Relaxed structures: GaAlNSb

In GaAlNSb, every Sb atom was replaced by P or Bi. Each began in the structure of GaAlNSb, and the atoms and the lattice relaxed within its symmetry.

GaAlNSb (Pmn21), unstable to distortion according to a learned potential, relaxed in r2SCAN+D3(BJ) (VASP) (doubtful: the cell's symmetry or starting geometry may have kept it from a lower structure):
{"group": "Pmn2_1", "cell": {"a": 3.131, "b": 9.108, "c": 5.238}, "sites": [["Al", "2a", 0, 0.2479, 0.565], ["Ga", "2a", 0, 0.4454, 0.9957], ["N", "2a", 0, 0.4514, 0.6183], ["Sb", "2a", 0, 0.1513, 0.071]]}

GaAlNSb (Pmn21), unstable to distortion according to a learned potential, relaxed in rev-vdW-DF2 (VASP) (doubtful: the cell's symmetry or starting geometry may have kept it from a lower structure):
{"group": "Pmn2_1", "cell": {"a": 3.135, "b": 8.815, "c": 5.378}, "sites": [["Al", "2a", 0, 0.2336, 0.5674], ["Ga", "2a", 0, 0.4469, 0.9911], ["N", "2a", 0, 0.4464, 0.6184], ["Sb", "2a", 0, 0.1416, 0.0731]]}

GaAlNSb (Pmn21), unstable to distortion according to a learned potential, relaxed in optB88-vdW (SIESTA) (doubtful: the cell's symmetry or starting geometry may have kept it from a lower structure):
{"group": "Pmn2_1", "cell": {"a": 3.181, "b": 9.018, "c": 5.421}, "sites": [["Al", "2a", 0, 0.2365, 0.5656], ["Ga", "2a", 0, 0.4474, 0.9936], ["N", "2a", 0, 0.4464, 0.6185], ["Sb", "2a", 0, 0.1468, 0.0723]]}

GaAlNP (Pmn21), relaxed in r2SCAN+D3(BJ) (VASP):
{"group": "Pmn2_1", "cell": {"a": 3.471, "b": 6.127, "c": 5.666}, "sites": [["Al", "2a", 0, 0.1272, 0.5353], ["Ga", "2a", 0, 0.4454, 0.9697], ["N", "2a", 0, 0.4257, 0.6133], ["P", "2a", 0, 0.098, 0.1316]]}

GaAlNP (Pmn21), relaxed in rev-vdW-DF2 (VASP):
{"group": "Pmn2_1", "cell": {"a": 3.5, "b": 6.176, "c": 5.716}, "sites": [["Al", "2a", 0, 0.1271, 0.5358], ["Ga", "2a", 0, 0.4456, 0.9688], ["N", "2a", 0, 0.4257, 0.6131], ["P", "2a", 0, 0.098, 0.1323]]}

GaAlNBi (Pmn21), unstable to distortion according to a learned potential, relaxed in rev-vdW-DF2 (VASP):
{"group": "Pmn2_1", "cell": {"a": 3.206, "b": 9.299, "c": 5.351}, "sites": [["Al", "2a", 0, 0.2572, 0.5613], ["Bi", "2a", 0, 0.1419, 0.0672], ["Ga", "2a", 0, 0.4441, 0.9983], ["N", "2a", 0, 0.4574, 0.6231]]}

GaAlNBi (Pmn21), unstable to distortion according to a learned potential, relaxed in optB88-vdW (SIESTA):
{"group": "Pmn2_1", "cell": {"a": 3.246, "b": 9.447, "c": 5.425}, "sites": [["Al", "2a", 0, 0.2568, 0.5614], ["Bi", "2a", 0, 0.1452, 0.0679], ["Ga", "2a", 0, 0.4449, 0.9985], ["N", "2a", 0, 0.4561, 0.6222]]}

GaAlNBi (Pmn21), held on the lattice of GaAlNSb, relaxed in r2SCAN+D3(BJ) (VASP):
{"group": "Pmn2_1", "cell": {"a": 3.158, "b": 8.129, "c": 5.409}, "sites": [["Al", "2a", 0, 0.2082, 0.5824], ["Bi", "2a", 0, 0.1365, 0.0878], ["Ga", "2a", 0, 0.4599, 0.9718], ["N", "2a", 0, 0.4374, 0.6079]]}

GaAlNBi (Pmn21), held on the lattice of GaAlNSb, relaxed in rev-vdW-DF2 (VASP):
{"group": "Pmn2_1", "cell": {"a": 3.169, "b": 8.572, "c": 5.378}, "sites": [["Al", "2a", 0, 0.2344, 0.5668], ["Bi", "2a", 0, 0.1288, 0.0735], ["Ga", "2a", 0, 0.4463, 0.9903], ["N", "2a", 0, 0.4502, 0.6194]]}
